Relaxed structures: W6Ag

Films of W6Ag with (10-10) faces were cut to different thicknesses. Each has the bulk's composition, and bare surfaces. Indices refer to the conventional cell of the ordered crystal (R-3). On the cubic axes of the simpler crystal in which Ag and W aren't told apart, (10-10) is of the type {541}. The in-plane lattice was held at the bulk's, and all atoms relaxed.

The (10-10) surface of W6Ag (R-3), 3.4 Å film, relaxed in r2SCAN:
7
Lattice="2.7082 0 0 0 11.9772 0 0 0 15.9315" pbc="T T F"
W 2.204 10.465 6.482
W 0.446 0.962 7.151
W 1.356 3.283 7.914
Ag 2.257 5.989 7.966
W 0.449 8.694 8.018
W 1.359 11.015 8.781
W 2.31 1.512 9.45

The (10-10) surface of W6Ag (R-3), 3.4 Å film, relaxed in PBEsol:
7
Lattice="2.6962 0 0 0 11.9156 0 0 0 15.9315" pbc="T T F"
W 2.201 10.41 6.491
W 0.445 0.958 7.146
W 1.333 3.281 7.913
Ag 2.247 5.958 7.966
W 0.465 8.634 8.018
W 1.353 10.958 8.785
W 2.293 1.505 9.441

The (10-10) surface of W6Ag (R-3), 6.9 Å film, relaxed in r2SCAN:
14
Lattice="2.7082 0 0 0 11.9772 0 0 0 19.3712" pbc="T T F"
W 2.132 10.366 6.782
W 0.431 0.819 7.155
W 1.403 3.25 7.57
Ag 2.474 5.954 7.681
W 0.387 8.617 8.497
W 1.32 11.169 9.083
W 2.233 1.724 9.496
W 0.475 4.265 9.875
W 1.388 6.797 10.288
W 2.321 9.348 10.874
Ag 0.234 0.034 11.69
W 1.306 2.738 11.801
W 2.277 5.17 12.216
W 0.576 7.6 12.589

The (10-10) surface of W6Ag (R-3), 6.9 Å film, relaxed in PBEsol:
14
Lattice="2.6962 0 0 0 11.9156 0 0 0 19.3712" pbc="T T F"
W 2.114 10.329 6.81
W 0.42 0.83 7.17
W 1.399 3.263 7.575
Ag 2.556 5.917 7.681
W 0.384 8.575 8.494
W 1.313 11.117 9.113
W 2.232 1.718 9.498
W 0.464 4.24 9.873
W 1.383 6.757 10.258
W 2.312 9.298 10.878
Ag 0.141 0.041 11.69
W 1.297 2.695 11.797
W 2.276 5.127 12.202
W 0.582 7.544 12.562
